Crystal record: W2AlInO8 (Pmmm)

This crystal was modelled from WAlO4 (P21/c) by rearranging the Al and W atoms into a pattern of space group Pmmm, then replacing 50% of the Al by In in an ordered pattern.

Method
We optimised the atoms and lattice with plane-wave r2SCAN in VASP, keeping the symmetry. For comparison we relaxed it with the machine-learned potential PET-OMAD-S.

Computing times, on virtual CPUs of a shared Intel Xeon server
Method | k-points | One run
r2SCAN (VASP) | 12×5×5 | not given
r2SCAN (GPAW) | 12×5×5 | 18 min on 8 CPUs
LAK (VASP) | 12×5×5 | not given
MGGAC (VASP) | 12×5×5 | not given
PET-OMAD-S | n/a | under 1 s on 1 CPU
One run is the wall time to compute the 12-atom cell from scratch, at fixed geometry with those k-points, plus any analysis of its bands, orbitals and charges, which differs between methods.

A machine-learned potential finds that this structure, once disturbed, distorts and gains at least 11 meV per atom. The density of states is a broadened average over interpolated bands, and can be 20% or more from the value at the Fermi level itself.

Structure
Orthorhombic, Pmmm (No. 47), with a = 3.041 Å, b = 6.596 Å, c = 6.719 Å
O 2n (0, 0.225, 1/2), 2m (0, 0.294, 0), 2t (1/2, 1/2, 0.283), 2s (1/2, 0, 0.182)
In 1d (1/2, 0, 1/2)
W 1f (1/2, 1/2, 0), 1a (0, 0, 0)
Al 1g (0, 1/2, 1/2)

Properties
Formation energy (eV/atom): r2SCAN gives −2.174
Volume per atom (Å³): r2SCAN gives 11.23, PET-OMAD-S gives 11.19
Bulk modulus (GPa): PET-OMAD-S gives 210
Density of states within 0.4 eV of E_F (states/eV per atom): r2SCAN gives 0.27

It has no band gap in r2SCAN, and the states at the Fermi level are mainly W d. The hybrid HSE06 in the program VASP has no result, as it failed a test of convergence.

Stability
At 0 K, PET-OMAD-S finds it unstable, with imaginary vibration at the zone centre (down to 127i cm⁻¹).